Relaxed structures: GaAlAsSb

The amount of Sn in GaAlAsSb was varied, by putting it in place of one Al atom (site 2 of 4) in cells of 32 and 16 atoms. In each cell the atoms and the lattice relaxed.

Sn substituting for Al (site 2 of 4) in GaAlAsSb (Pm), 12.5% Sn, relaxed in PBEsol (VASP):
32
Lattice="-7.2671 4.2242 -0.008 -7.2671 -4.2242 -0.008 4.8598 0 13.6909" pbc="T T T"
As -3.618 -2.103 2.441
Sb -7.28 0 2.444
As -3.618 2.103 2.441
Sb -0.007 0 2.459
Ga -9.821 0 3.204
Al -5.93 -2.108 3.262
Ga -2.535 0 3.253
Al -5.93 2.108 3.262
Sb -6.059 -1.968 5.936
Sb -9.602 0 5.867
Sb -2.444 0 5.925
Sb -6.059 1.968 5.936
Ga -1.217 -2.089 6.872
Ga -1.217 2.089 6.872
Al -4.784 0 7.122
Sn 2.404 0 7.053
Sb -1.187 -2.112 9.497
Sb -1.187 2.112 9.497
As -4.821 0 9.577
As 2.457 0 9.704
Al -3.702 -2.085 10.39
Ga -7.164 0 10.396
Ga 0.082 0 10.418
Al -3.702 2.085 10.39
As -3.657 -2.113 12.839
As -3.657 2.113 12.839
As -7.225 0 12.865
As 0.029 0 12.88
Ga -9.678 0 13.481
Ga -2.429 0 13.496
Al 1.207 -2.11 13.643
Al 1.207 2.11 13.643

Sn substituting for Al (site 2 of 4) in GaAlAsSb (Pm), 25% Sn, relaxed in PBEsol (VASP):
16
Lattice="0 -4.2418 0 -7.266 0 -0.0009 2.4198 0 -13.8684" pbc="T T T"
As -1.183 -2.121 -11.424
Sb -4.853 0 -11.399
Al -3.503 -2.121 -10.616
Ga -0.127 0 -10.625
Sb -3.712 -2.121 -7.942
Sb 0.081 0 -7.945
Ga 1.169 -2.121 -6.875
Sn -2.411 0 -6.663
Sb -6.039 -2.121 -4.233
As -2.401 0 -3.977
Al -1.277 -2.121 -3.281
Ga -4.778 0 -3.279
As -1.237 -2.121 -0.84
As -4.829 0 -0.812
Ga -0.018 0 -0.181
Al -3.647 -2.121 -0.06
